Computed properties of SrLaPt2P2 (P-3m1)

The starting structure is a calculated one from the Alexandria database (agm004752388).

The geometry is from r2SCAN (our DFT code, 500 eV cutoff) under symmetry constraints. Values from PBEsol (our DFT code) and the machine-learned potential MACE-MPA-0 follow a separate relaxation.

Computing times, on virtual CPUs of a shared AMD EPYC server
Method | k-points | One run
r2SCAN (our DFT code) | 11×11×5 | 40 s on 1 CPU
r2SCAN (VASP) | 11×11×5 | not given
PBEsol (our DFT code) | 11×11×5 | 30 s on 1 CPU
r2SCAN+SOC (our DFT code) | 11×11×5 | 91 s on 1 CPU
MS-B86bl (VASP) | 11×11×5 | not given
HSE06 (our DFT code) | 10×10×5 | 37 s on 8 CPUs
HISS (our DFT code) | 10×10×5 | 39 s on 8 CPUs
MACE-MPA-0 | n/a | under 1 s on 1 CPU
One run is the wall time to compute the 6-atom cell from scratch, at fixed geometry with those k-points, plus any analysis of its bands, orbitals and charges, which differs between methods.

The formation energy's elemental references include orthorhombic P. The density of states is a broadened average over interpolated bands, and can be 20% or more from the value at the Fermi level itself.

The crystal is trigonal, P-3m1 (No. 164), with a = 4.174 Å, c = 8.595 Å. Its sites are P 2d (2/3, 1/3, 0.259); Sr 1a (0, 0, 0); La 1b (0, 0, 1/2); Pt 2d (1/3, 2/3, 0.256).

Property | r2SCAN | PBEsol | MACE-MPA-0
Formation energy (eV/atom) | −1.414 | −1.280 | −1.267
Volume per atom (Å³) | 21.61 | 21.00 | 21.70
Bulk modulus (GPa) | n/a | 106 | 98
Density of states at E_F (states/eV per atom) | 0.19 | 0.22 | n/a
Shear modulus (GPa) | n/a | 46 | 42
Debye temperature from elasticity (K) | n/a | 273 | 262
Highest phonon at Γ (cm⁻¹) | n/a | 303 | 248

It has no band gap in r2SCAN. It has none in HSE06 or HISS either.

At 0 K, PBEsol finds no imaginary vibration at the zone centre.